Crystal record: KNaLi2Be4SbP3 (Cm)

KNaLi2Be4SbP3 was derived from NaLiBe2P2 (P-3m1) by replacing 50% of the Na by K in an ordered pattern, then replacing 25% of the P by Sb in an ordered pattern.

The geometry is from PBEsol (our DFT code, 420 eV cutoff) under symmetry constraints. Single-point runs followed with the hybrid HSE06 (our DFT code).

Computing times, on virtual CPUs of a shared Intel Xeon server
Method | k-points | One run
PBEsol (our DFT code) | 7×4×7 | 3.5 min on 1 CPU
mBEEF (VASP) | 7×4×7 | not given
r2SCAN (our DFT code) | 7×4×7 | 2.8 min on 1 CPU
PBE0 (VASP) | 4×3×4 | not given
HSE06 (our DFT code) | 4×3×4 | 3.9 min on 1 CPU
One run is the wall time to compute the 12-atom cell from scratch, at fixed geometry with those k-points, plus any analysis of its bands, orbitals and charges, which differs between methods.

An atom moved by 0.8 Å as the cell relaxed, so its bonds may not be those that it was built with. Spin-orbit coupling is left out of the properties listed below, though the crystal holds Sb. The formation energy's elemental references include orthorhombic P.

{"space_group": "Cm (No. 8)", "abc_angstrom": [17.218, 3.8, 6.59], "angles": [90, 105.58, 90], "sites": [["Li", "2a", 0.2492, 0, 0.2799], ["Li", "2a", 0.7463, 0, 0.6942], ["Be", "2a", 0.151, 0, 0.4986], ["Be", "2a", 0.6813, 0, 0.0221], ["Be", "2a", 0.8498, 0, 0.4496], ["Be", "2a", 0.3001, 0, 0.9575], ["K", "2a", 0.9985, 0, 0.049], ["Na", "2a", 0.5355, 0, 0.5995], ["Sb", "2a", 0.3679, 0, 0.665], ["P", "2a", 0.8216, 0, 0.124], ["P", "2a", 0.6428, 0, 0.3294], ["P", "2a", 0.156, 0, 0.8313]]}

At 0 K, PBEsol finds no imaginary vibration at the zone centre.

Property | PBEsol | HSE06
Band gap (eV) | 0.57 | 1.20
Formation energy (eV/atom) | −0.386 | n/a
Volume per atom (Å³) | 17.30 | n/a
Bulk modulus (GPa) | 47 | n/a

In PBEsol the gap is indirect. PBE0 typically makes a semiconductor's gap 0.5 eV too wide. The hybrid PBE0 in the program VASP disagrees on the band gap, giving 1.87 eV.